Relaxed structures: Na3TeH

In Na3TeH, one Te atom in 6 was replaced by As, Se or I. All runs used one cell of 30 atoms, in which the atoms and the lattice relaxed.

Na3TeH (P63/mmc), relaxed in r2SCAN (VASP):
{"group": "P6_3/mmc", "cell": {"a": 6.659, "c": 5.491}, "sites": [["H", "2a", 0, 0, 0], ["Na", "6h", 0.1628, 0.3256, 0.25], ["Te", "2d", "1/3", "2/3", 0.75]]}

Na3TeH (P63/mmc), relaxed in PBEsol (GPAW):
{"group": "P6_3/mmc", "cell": {"a": 6.637, "c": 5.474}, "sites": [["H", "2a", 0, 0, 0], ["Na", "6h", 0.1631, 0.3263, 0.25], ["Te", "2d", "1/3", "2/3", 0.75]]}

Na3TeH (P63/mmc), relaxed in SG4 (VASP):
{"group": "P6_3/mmc", "cell": {"a": 6.653, "c": 5.49}, "sites": [["H", "2a", 0, 0, 0], ["Na", "6h", 0.1633, 0.3267, 0.25], ["Te", "2d", "1/3", "2/3", 0.75]]}

As substituting for Te in Na3TeH (P63/mmc), 1 in 6, spin-polarized, relaxed in r2SCAN (VASP):
{"group": "R32", "cell": {"a": 11.477, "c": 16.419}, "sites": [["As", "3a", 0, 0, 0], ["H", "18f", 0.0002, 0.6673, 0.9165], ["Na", "9d", 0, 0.5045, 0], ["Na", "9e", 0, 0.829, 0.5], ["Na", "18f", 0.0003, 0.8319, 0.8352], ["Na", "18f", 0.0022, 0.5052, 0.6662], ["Te", "6c", 0, 0, 0.3345], ["Te", "9e", 0, 0.3352, 0.5]]}

As substituting for Te in Na3TeH (P63/mmc), 1 in 6, spin-polarized, relaxed in PBEsol (GPAW):
{"group": "R32", "cell": {"a": 11.44, "c": 16.374}, "sites": [["As", "3a", 0, 0, 0], ["H", "18f", 0, 0.6668, 0.7503], ["Na", "9d", 0, 0.5039, 0], ["Na", "9e", 0, 0.8297, 0.5], ["Na", "18f", 0.0006, 0.8324, 0.8348], ["Na", "18f", 0.0041, 0.5056, 0.6663], ["Te", "6c", 0, 0, 0.3345], ["Te", "9e", 0, 0.3357, 0.5]]}

Se substituting for Te in Na3TeH (P63/mmc), 1 in 6, relaxed in r2SCAN (VASP):
{"group": "R32", "cell": {"a": 11.439, "c": 16.374}, "sites": [["H", "18f", 0.0001, 0.6693, 0.9166], ["Na", "9d", 0, 0.5056, 0], ["Na", "9e", 0, 0.829, 0.5], ["Na", "18f", 0.0013, 0.832, 0.8343], ["Na", "18f", 0.0074, 0.5069, 0.6666], ["Se", "3a", 0, 0, 0], ["Te", "6c", 0, 0, 0.333], ["Te", "9e", 0, 0.3339, 0.5]]}

Se substituting for Te in Na3TeH (P63/mmc), 1 in 6, relaxed in PBEsol (GPAW):
{"group": "R32", "cell": {"a": 11.411, "c": 16.322}, "sites": [["H", "18f", 0.0002, 0.6691, 0.9165], ["Na", "9d", 0, 0.5049, 0], ["Na", "9e", 0, 0.8294, 0.5], ["Na", "18f", 0.0012, 0.8326, 0.8343], ["Na", "18f", 0.0069, 0.5061, 0.6666], ["Se", "3a", 0, 0, 0], ["Te", "6c", 0, 0, 0.333], ["Te", "9e", 0, 0.3337, 0.5]]}

I substituting for Te in Na3TeH (P63/mmc), 1 in 6, relaxed in r2SCAN (VASP):
{"group": "R32", "cell": {"a": 11.613, "c": 16.846}, "sites": [["H", "18f", 0.0016, 0.6699, 0.0827], ["I", "3a", 0, 0, 0], ["Na", "9d", 0, 0.5032, 0], ["Na", "9e", 0, 0.8304, 0.5], ["Na", "18f", 0.0013, 0.8268, 0.1711], ["Na", "18f", 0.0096, 0.5087, 0.3326], ["Te", "6c", 0, 0, 0.3349], ["Te", "9e", 0, 0.3369, 0.5]]}

I substituting for Te in Na3TeH (P63/mmc), 1 in 6, relaxed in PBEsol (GPAW):
{"group": "R32", "cell": {"a": 11.579, "c": 16.77}, "sites": [["H", "18f", 0.0018, 0.6649, 0.7493], ["I", "3a", 0, 0, 0], ["Na", "9d", 0, 0.5028, 0], ["Na", "9e", 0, 0.831, 0.5], ["Na", "18f", 0.0013, 0.8273, 0.1709], ["Na", "18f", 0.0093, 0.508, 0.3327], ["Te", "6c", 0, 0, 0.3343], ["Te", "9e", 0, 0.3367, 0.5]]}

I substituting for Te in Na3TeH (P63/mmc), 1 in 6, relaxed in SG4 (VASP):
{"group": "R32", "cell": {"a": 11.608, "c": 16.812}, "sites": [["H", "18f", 0.0018, 0.6704, 0.0827], ["I", "3a", 0, 0, 0], ["Na", "9d", 0, 0.5028, 0], ["Na", "9e", 0, 0.8312, 0.5], ["Na", "18f", 0.0013, 0.8274, 0.171], ["Na", "18f", 0.0091, 0.5077, 0.3328], ["Te", "6c", 0, 0, 0.3342], ["Te", "9e", 0, 0.3367, 0.5]]}
